Relaxed structures: TaNb2N3

A uniaxial stress strained TaNb2N3 along [010]. Positive strain is tensile. Indices refer to the conventional cell of the ordered crystal (Cm). On the hexagonal axes of the simpler crystal in which Nb and Ta aren't told apart, [010] is of the type <11-20>. The atoms and the rest of the lattice relaxed, so that the only stress is the imposed one.

TaNb2N3 (Cm), -0.75% uniaxial strain along [010], relaxed in PBEsol (VASP):
{"group": "Cm", "cell": {"a": 7.664, "b": 2.908, "c": 5.841, "beta": 102.25}, "sites": [["N", "2a", 0.1115, 0, 0.7799], ["N", "2a", 0.278, 0.5, 0.4426], ["N", "2a", 0.444, 0, 0.1103], ["Nb", "2a", 0.0558, 0, 0.3895], ["Nb", "2a", 0.3888, 0, 0.7213], ["Ta", "2a", 0.2218, 0.5, 0.0564]]}

TaNb2N3 (Cm), +0.75% uniaxial strain along [010], relaxed in PBEsol (VASP):
{"group": "Cm", "cell": {"a": 7.639, "b": 2.952, "c": 5.816, "beta": 102.07}, "sites": [["N", "2a", 0.1114, 0, 0.7802], ["N", "2a", 0.2779, 0.5, 0.443], ["N", "2a", 0.4439, 0, 0.1107], ["Nb", "2a", 0.056, 0, 0.3892], ["Nb", "2a", 0.3889, 0, 0.721], ["Ta", "2a", 0.222, 0.5, 0.056]]}

TaNb2N3 (Cm), +1.5% uniaxial strain along [010], relaxed in PBEsol (VASP):
{"group": "Cm", "cell": {"a": 7.626, "b": 2.974, "c": 5.804, "beta": 101.99}, "sites": [["N", "2a", 0.1113, 0, 0.7804], ["N", "2a", 0.2778, 0.5, 0.4431], ["N", "2a", 0.4438, 0, 0.1108], ["Nb", "2a", 0.056, 0, 0.3891], ["Nb", "2a", 0.389, 0, 0.7208], ["Ta", "2a", 0.2221, 0.5, 0.0558]]}

TaNb2N3 (Cm), +1.5% uniaxial strain along [010], other dimensions held, relaxed in PBEsol (VASP):
{"group": "Cm", "cell": {"a": 7.652, "b": 2.974, "c": 5.829, "beta": 102.17}, "sites": [["N", "2a", 0.1113, 0, 0.7804], ["N", "2a", 0.2778, 0.5, 0.4429], ["N", "2a", 0.4438, 0, 0.1107], ["Nb", "2a", 0.056, 0, 0.3892], ["Nb", "2a", 0.389, 0, 0.7209], ["Ta", "2a", 0.222, 0.5, 0.0559]]}
